Relaxed structures: Sc3Cu4

In Sc3Cu4, every Cu atom was replaced by Li, Zn or Au. Each began in the structure of Sc3Cu4, and the atoms and the lattice relaxed within its symmetry.

Sc3Cu4 (I4/mmm), spin-polarized, relaxed in HSE03:
{"group": "I4/mmm", "cell": {"a": 3.323, "c": 21.216}, "sites": [["Cu", "4e", 0, 0, 0.1287], ["Cu", "4e", 0, 0, 0.4315], ["Sc", "2a", 0, 0, 0], ["Sc", "4e", 0, 0, 0.3013]]}

Sc3Li4 (I4/mmm), relaxed in PBEsol:
{"group": "I4/mmm", "cell": {"a": 3.403, "c": 24.945}, "sites": [["Li", "4e", 0, 0, 0.1324], ["Li", "4e", 0, 0, 0.4246], ["Sc", "2a", 0, 0, 0], ["Sc", "4e", 0, 0, 0.2896]]}

Sc3Li4 (I4/mmm), relaxed in HSE03:
{"group": "I4/mmm", "cell": {"a": 3.476, "c": 24.867}, "sites": [["Li", "4e", 0, 0, 0.1319], ["Li", "4e", 0, 0, 0.4253], ["Sc", "2a", 0, 0, 0], ["Sc", "4e", 0, 0, 0.2897]]}

Sc3Zn4 (I4/mmm), relaxed in PBEsol:
{"group": "I4/mmm", "cell": {"a": 3.039, "c": 26.471}, "sites": [["Sc", "2a", 0, 0, 0], ["Sc", "4e", 0, 0, 0.2968], ["Zn", "4e", 0, 0, 0.13], ["Zn", "4e", 0, 0, 0.427]]}

Sc3Zn4 (I4/mmm), relaxed in HSE03:
{"group": "I4/mmm", "cell": {"a": 3.122, "c": 26.619}, "sites": [["Sc", "2a", 0, 0, 0], ["Sc", "4e", 0, 0, 0.2972], ["Zn", "4e", 0, 0, 0.1295], ["Zn", "4e", 0, 0, 0.4271]]}

Sc3Au4 (I4/mmm), relaxed in HSE06:
{"group": "I4/mmm", "cell": {"a": 3.575, "c": 21.335}, "sites": [["Au", "4e", 0, 0, 0.1428], ["Au", "4e", 0, 0, 0.4336], ["Sc", "2a", 0, 0, 0], ["Sc", "4e", 0, 0, 0.3013]]}

Sc3Au4 (I4/mmm), relaxed in HSE03:
{"group": "I4/mmm", "cell": {"a": 3.58, "c": 21.321}, "sites": [["Au", "4e", 0, 0, 0.1431], ["Au", "4e", 0, 0, 0.4336], ["Sc", "2a", 0, 0, 0], ["Sc", "4e", 0, 0, 0.3011]]}

Sc3Au4 (I4/mmm), held on the lattice of Sc3Cu4, relaxed in r2SCAN:
{"group": "I4/mmm", "cell": {"a": 3.293, "c": 21.004}, "sites": [["Au", "4e", 0, 0, 0.1438], ["Au", "4e", 0, 0, 0.4322], ["Sc", "2a", 0, 0, 0], ["Sc", "4e", 0, 0, 0.2944]]}

Sc3Au4 (I4/mmm), held on the lattice of Sc3Cu4, relaxed in PBEsol:
{"group": "I4/mmm", "cell": {"a": 3.247, "c": 21.167}, "sites": [["Au", "4e", 0, 0, 0.1435], ["Au", "4e", 0, 0, 0.432], ["Sc", "2a", 0, 0, 0], ["Sc", "4e", 0, 0, 0.2929]]}

Sc3Au4 (I4/mmm), held on the lattice of Sc3Cu4, relaxed in HSE03:
{"group": "I4/mmm", "cell": {"a": 3.323, "c": 21.22}, "sites": [["Au", "4e", 0, 0, 0.1426], ["Au", "4e", 0, 0, 0.4328], ["Sc", "2a", 0, 0, 0], ["Sc", "4e", 0, 0, 0.2974]]}
